Relaxed structures: RbYS2

Hydrostatic pressure was applied to RbYS2. The atoms and the lattice relaxed at each pressure.

RbYS2 (R-3m), relaxed in LDA (SIESTA):
{"group": "R-3m", "cell": {"a": 3.98, "c": 22.383}, "sites": [["Rb", "3a", 0, 0, 0], ["S", "6c", 0, 0, 0.2319], ["Y", "3b", 0, 0, 0.5]]}

RbYS2 (R-3m), at 0.5 GPa, relaxed in PBEsol (VASP):
{"group": "R-3m", "cell": {"a": 4.005, "c": 22.595}, "sites": [["Rb", "3a", 0, 0, 0], ["S", "6c", 0, 0, 0.2315], ["Y", "3b", 0, 0, 0.5]]}

RbYS2 (R-3m), at 0.5 GPa, relaxed in LDA (SIESTA):
{"group": "R-3m", "cell": {"a": 3.968, "c": 22.312}, "sites": [["Rb", "3a", 0, 0, 0], ["S", "6c", 0, 0, 0.2321], ["Y", "3b", 0, 0, 0.5]]}

RbYS2 (R-3m), at 1 GPa, relaxed in PBEsol (VASP):
{"group": "R-3m", "cell": {"a": 3.991, "c": 22.517}, "sites": [["Rb", "3a", 0, 0, 0], ["S", "6c", 0, 0, 0.2318], ["Y", "3b", 0, 0, 0.5]]}

RbYS2 (R-3m), at 1 GPa, relaxed in LDA (SIESTA):
{"group": "R-3m", "cell": {"a": 3.957, "c": 22.243}, "sites": [["Rb", "3a", 0, 0, 0], ["S", "6c", 0, 0, 0.2323], ["Y", "3b", 0, 0, 0.5]]}

RbYS2 (R-3m), at 2 GPa, relaxed in PBEsol (VASP):
{"group": "R-3m", "cell": {"a": 3.967, "c": 22.376}, "sites": [["Rb", "3a", 0, 0, 0], ["S", "6c", 0, 0, 0.2323], ["Y", "3b", 0, 0, 0.5]]}

RbYS2 (R-3m), at 2 GPa, relaxed in LDA (SIESTA):
{"group": "R-3m", "cell": {"a": 3.933, "c": 22.127}, "sites": [["Rb", "3a", 0, 0, 0], ["S", "6c", 0, 0, 0.2327], ["Y", "3b", 0, 0, 0.5]]}
